Relaxed structures: Sn4Ge3

One point defect at a time was put into Sn4Ge3: Ge vacancy (site 1 of 6); Ge vacancy (site 6 of 6); Sn vacancy (site 1 of 8). The perfect cell has 28 atoms. Its lattice was held, and the atoms relaxed.

Sn4Ge3 (P1), relaxed in LDA (CP2K):
28
Lattice="-7.1311 2.1477 0.0086 0.0002 8.5915 -0.0004 1.3123 4.2964 -12.7716" pbc="T T T"
Ge -3.989 8.592 -12.004
Sn -1.362 8.592 -12.042
Ge -3.989 12.888 -12.004
Sn -1.362 12.887 -12.042
Sn -4.662 6.445 -10.66
Sn -4.662 10.74 -10.66
Ge -0.017 4.296 -9.796
Ge -0.017 8.592 -9.796
Ge -0.534 6.444 -8.577
Ge -0.534 10.739 -8.578
Sn -3.147 6.444 -8.356
Sn -3.147 10.74 -8.356
Sn -3.977 4.297 -6.898
Sn -3.977 8.592 -6.899
Ge 0.595 6.444 -6.394
Ge 0.595 10.74 -6.394
Ge 0.072 4.296 -5.175
Ge 0.072 8.592 -5.175
Sn -2.464 4.296 -4.621
Sn -2.464 8.592 -4.621
Sn -3.17 2.148 -3.113
Sn -3.17 6.444 -3.113
Sn -5.903 6.443 -2.792
Sn -5.903 10.739 -2.793
Ge -6.449 4.296 -1.383
Ge -6.449 8.591 -1.383
Sn -1.83 2.147 -0.728
Sn -1.83 6.443 -0.728

A neutral Ge vacancy (site 6 of 6) in Sn4Ge3 (P1), 28-atom cell, relaxed in r2SCAN (our DFT code):
27
Lattice="-7.2696 2.1826 0.0154 0.0053 8.7479 0.0025 1.3511 4.371 -13.053" pbc="T T T"
Sn -1.372 13.125 -12.342
Ge -4.048 13.087 -12.241
Sn -1.829 8.741 -12.074
Sn -4.639 10.627 -11.268
Sn -4.606 6.718 -11.089
Ge 0.087 4.408 -10.073
Ge 0.075 8.667 -10.117
Ge -0.432 10.896 -8.863
Ge -0.477 6.563 -8.761
Sn -3.163 10.85 -8.739
Sn -3.167 6.549 -8.619
Sn -4.049 4.297 -7.173
Sn -4.009 8.739 -7.062
Ge 0.618 10.926 -6.567
Ge 0.645 6.574 -6.493
Ge 0.104 4.357 -5.27
Ge 0.116 8.794 -5.206
Sn -2.515 4.358 -4.796
Sn -2.499 8.76 -4.69
Sn -3.243 6.53 -3.153
Sn -3.281 2.221 -3.14
Sn -6.053 6.509 -2.757
Sn -6.09 11.108 -2.642
Ge -6.563 8.765 -1.378
Ge -6.547 4.54 -0.902
Sn -1.949 2.349 -0.666
Sn -1.889 6.421 -0.676

A neutral Ge vacancy (site 6 of 6) in Sn4Ge3 (P1), 28-atom cell, relaxed in PBEsol (our DFT code):
27
Lattice="-7.2512 2.1824 0.0152 -0.0005 8.7278 -0.0007 1.3457 4.3648 -12.997" pbc="T T T"
Sn -1.411 13.103 -12.297
Ge -4.091 13.091 -12.147
Sn -1.854 8.707 -12.044
Sn -4.644 6.844 -11.164
Sn -4.675 10.608 -11.22
Ge 0.047 8.668 -10.077
Ge 0.073 4.418 -10.04
Ge -0.439 10.893 -8.841
Sn -3.194 6.574 -8.672
Ge -0.494 6.564 -8.731
Sn -3.161 10.843 -8.729
Sn -4.048 4.326 -7.186
Sn -4.007 8.733 -7.049
Ge 0.634 6.557 -6.457
Ge 0.603 10.901 -6.542
Ge 0.121 4.334 -5.226
Ge 0.131 8.769 -5.182
Sn -2.509 4.352 -4.806
Sn -2.49 8.732 -4.679
Sn -3.248 2.22 -3.119
Sn -3.245 6.504 -3.138
Sn -6.05 6.41 -2.69
Sn -6.068 11.074 -2.622
Ge -6.53 8.717 -1.372
Sn -1.869 2.343 -0.659
Ge -6.411 4.444 -0.69
Sn -1.875 6.392 -0.667

A neutral Ge vacancy (site 6 of 6) in Sn4Ge3 (P1), 28-atom cell, relaxed in LDA (CP2K):
27
Lattice="-7.1311 2.1477 0.0086 0.0002 8.5915 -0.0004 1.3123 4.2964 -12.7716" pbc="T T T"
Sn -1.374 12.893 -12.094
Ge -4.004 12.875 -11.955
Sn -1.806 8.582 -11.849
Sn -4.573 10.446 -11.014
Sn -4.538 6.687 -10.918
Ge 0.076 4.345 -9.872
Ge 0.05 8.524 -9.91
Ge -0.442 10.717 -8.684
Ge -0.496 6.455 -8.578
Sn -3.145 6.457 -8.473
Sn -3.123 10.671 -8.548
Sn -3.974 4.249 -7.04
Sn -3.939 8.591 -6.923
Ge 0.595 10.73 -6.428
Ge 0.622 6.455 -6.348
Ge 0.099 4.271 -5.138
Ge 0.106 8.634 -5.088
Sn -2.48 4.284 -4.703
Sn -2.468 8.601 -4.594
Sn -3.209 2.183 -3.082
Sn -3.19 6.412 -3.098
Sn -5.934 6.351 -2.674
Sn -5.965 10.893 -2.589
Ge -6.433 8.589 -1.352
Ge -6.371 4.409 -0.783
Sn -1.893 2.293 -0.658
Sn -1.863 6.311 -0.673
